Relaxed structures: ZrO2

Biaxial strain was applied to ZrO2 in the (001) plane. Positive strain is tensile. The atoms and the rest of the lattice relaxed, so that the only stress is the imposed one.

ZrO2 (P42/nmc), +1.2% biaxial strain in the (001) plane, relaxed in PBE (VASP):
{"group": "P4_2/nmc", "origin": 2, "cell": {"a": 3.666, "c": 5.256}, "sites": [["O", "4d", 0.25, 0.25, 0.0585], ["Zr", "2b", 0.25, 0.75, 0.75]]}

ZrO2 (P42/nmc), +2.4% biaxial strain in the (001) plane, relaxed in PBE (VASP):
{"group": "P4_2/nmc", "origin": 2, "cell": {"a": 3.71, "c": 5.235}, "sites": [["O", "4d", 0.25, 0.25, 0.0609], ["Zr", "2b", 0.25, 0.75, 0.75]]}

ZrO2 (P42/nmc), +3.6% biaxial strain in the (001) plane, relaxed in PBE (VASP):
{"group": "P4_2/nmc", "origin": 2, "cell": {"a": 3.753, "c": 5.216}, "sites": [["O", "4d", 0.25, 0.25, 0.0632], ["Zr", "2b", 0.25, 0.75, 0.75]]}

ZrO2 (P42/nmc), +3.6% biaxial strain in the (001) plane, other dimensions held, relaxed in PBE (VASP):
{"group": "P4_2/nmc", "origin": 2, "cell": {"a": 3.753, "c": 5.281}, "sites": [["O", "4d", 0.25, 0.25, 0.0671], ["Zr", "2b", 0.25, 0.75, 0.75]]}
